Relaxed structures: Mo2GaC

Films of Mo2GaC with (11-20) faces were cut to different thicknesses. Each has the bulk's composition, and bare surfaces. Indices refer to the conventional cell of the ordered crystal (R3m). The in-plane lattice was held at the bulk's, and all atoms relaxed.

The (11-20) surface of Mo2GaC (R3m), 4.5 Å film, relaxed in r2SCAN:
12
Lattice="6.8625 -0.0035 0 -1.3301 5.0663 0 0 0 16.0053" pbc="T T F"
C 0.098 4.456 6.329
Ga 4.646 0.393 6.623
Mo 6.157 2.678 6.581
Mo 2.115 1.239 6.758
C 0.544 2.03 8.003
Ga 3.875 2.952 8.003
Mo 1.372 3.961 8.003
Mo -1.272 5.014 8.003
Mo 2.115 1.239 9.247
Ga 4.646 0.393 9.382
Mo 6.157 2.678 9.424
C 0.098 4.456 9.676

The (11-20) surface of Mo2GaC (R3m), 4.5 Å film, relaxed in PBEsol:
12
Lattice="6.8326 -0.0001 0 -1.3219 5.0348 0 0 0 16.0053" pbc="T T F"
C 0.088 4.433 6.341
Ga 4.616 0.399 6.63
Mo -0.691 2.645 6.613
Mo 2.091 1.243 6.726
C 0.609 2.002 8.003
Ga 3.853 2.926 8.003
Mo 1.363 3.952 8.003
Mo -1.264 4.993 8.003
Mo 2.091 1.243 9.28
Ga 4.616 0.399 9.376
Mo -0.691 2.645 9.393
C 0.088 4.433 9.665

The (11-20) surface of Mo2GaC (R3m), 6.0 Å film, relaxed in r2SCAN:
16
Lattice="6.8625 -0.0035 0 -1.3301 5.0663 0 0 0 17.508" pbc="T T F"
C 0.035 4.45 6.358
Mo 2.064 1.217 6.605
Mo -0.657 2.618 6.655
Ga 4.596 0.457 6.751
Ga 3.876 2.932 7.832
C 0.758 1.968 7.964
Mo 1.414 4.009 7.991
Mo -1.312 5.036 7.98
Mo 2.079 1.475 9.517
Mo -0.647 2.503 9.528
C 0.093 4.501 9.544
Ga 4.541 0.398 9.676
Ga 3.931 2.99 10.757
Mo 0.008 0.085 10.853
Mo 1.399 3.75 10.903
C 0.7 1.917 11.15

The (11-20) surface of Mo2GaC (R3m), 6.0 Å film, relaxed in PBEsol:
16
Lattice="6.8326 -0.0001 0 -1.3219 5.0348 0 0 0 17.508" pbc="T T F"
C 0.039 4.431 6.38
Mo 2.061 1.228 6.612
Ga 4.576 0.441 6.735
Mo -0.66 2.6 6.661
Ga 3.866 2.898 7.864
C 0.749 1.962 7.971
Mo 1.408 3.983 8.002
Mo -1.301 5.01 7.987
Mo 2.069 1.465 9.506
Mo -0.64 2.493 9.521
C 0.088 4.479 9.537
Ga 4.527 0.381 9.644
Mo 0.001 0.082 10.847
Ga 3.915 2.959 10.773
Mo 1.4 3.745 10.896
C 0.7 1.913 11.127

The (11-20) surface of Mo2GaC (R3m), 7.5 Å film, relaxed in r2SCAN:
20
Lattice="6.8625 -0.0035 0 -1.3301 5.0663 0 0 0 19.0106" pbc="T T F"
C 0.023 4.467 6.329
Mo 2.075 1.234 6.645
Mo -0.662 2.632 6.637
Ga 4.604 0.429 6.704
Ga 3.877 2.936 7.853
C 0.713 1.98 7.99
Mo 1.377 4.002 7.998
Mo -1.271 5.028 7.996
Ga 4.627 0.268 9.505
Mo 2.15 1.481 9.505
Mo 6.14 2.496 9.505
C 0.075 4.514 9.505
C 0.713 1.98 11.02
Mo 1.377 4.002 11.012
Mo -1.271 5.028 11.014
Ga 3.877 2.936 11.158
Ga 4.604 0.429 12.306
Mo 2.075 1.234 12.365
Mo -0.662 2.632 12.374
C 0.023 4.467 12.681

The (11-20) surface of Mo2GaC (R3m), 7.5 Å film, relaxed in PBEsol:
20
Lattice="6.8326 -0.0001 0 -1.3219 5.0348 0 0 0 19.0106" pbc="T T F"
C 0.026 4.444 6.356
Ga 4.583 0.42 6.697
Mo 2.07 1.241 6.653
Mo -0.665 2.61 6.654
Ga 3.864 2.904 7.884
C 0.712 1.97 7.997
Mo 1.375 3.976 8.002
Mo -1.266 5.003 8.007
Ga 4.601 0.277 9.505
Mo 2.126 1.463 9.505
Mo 6.13 2.498 9.505
C 0.081 4.491 9.505
C 0.712 1.97 11.014
Mo 1.375 3.976 11.009
Mo -1.266 5.003 11.003
Ga 3.864 2.904 11.127
Ga 4.583 0.42 12.313
Mo 2.07 1.241 12.358
Mo -0.665 2.61 12.356
C 0.026 4.444 12.655

The (11-20) surface of Mo2GaC (R3m), 9.0 Å film, relaxed in r2SCAN:
24
Lattice="6.8625 -0.0035 0 -1.3301 5.0663 0 0 0 20.5133" pbc="T T F"
C 0.022 4.458 6.324
Mo 2.08 1.22 6.628
Mo -0.672 2.636 6.628
Ga 4.603 0.426 6.686
Ga 3.87 2.936 7.811
C 0.718 1.985 7.963
Mo 1.378 4.006 7.996
Mo -1.287 5.037 7.985
Ga 4.614 0.291 9.525
Mo 2.125 1.46 9.505
Mo 6.173 2.519 9.52
C 0.065 4.518 9.539
C 0.73 1.985 10.974
Ga 3.949 2.824 10.989
Mo 1.46 3.993 11.008
Mo 5.508 5.052 10.994
Mo 2.043 1.473 12.517
Mo -0.622 2.504 12.528
C 0.053 4.518 12.55
Ga 4.535 0.403 12.702
Ga 3.938 2.959 13.828
Mo -0.007 0.102 13.886
Mo 1.415 3.753 13.886
C 0.687 1.925 14.189

The (11-20) surface of Mo2GaC (R3m), 9.0 Å film, relaxed in PBEsol:
24
Lattice="6.8326 -0.0001 0 -1.3219 5.0348 0 0 0 20.5133" pbc="T T F"
C 0.026 4.435 6.357
Mo 2.073 1.228 6.641
Ga 4.581 0.418 6.683
Mo -0.671 2.611 6.652
Ga 3.859 2.902 7.848
C 0.72 1.973 7.984
Mo 1.374 3.98 8.008
Mo -1.28 5.01 8.002
Ga 4.591 0.296 9.522
Mo 2.109 1.452 9.509
Mo 6.153 2.513 9.52
C 0.066 4.495 9.535
C 0.727 1.978 10.978
Ga 3.93 2.813 10.991
Mo 1.448 3.969 11.005
Mo 5.492 5.03 10.993
Mo 2.034 1.463 12.506
Mo -0.619 2.492 12.512
C 0.059 4.49 12.53
Ga 4.52 0.385 12.666
Ga 3.92 2.936 13.83
Mo -0.01 0.093 13.861
Mo 1.412 3.745 13.873
C 0.687 1.918 14.156
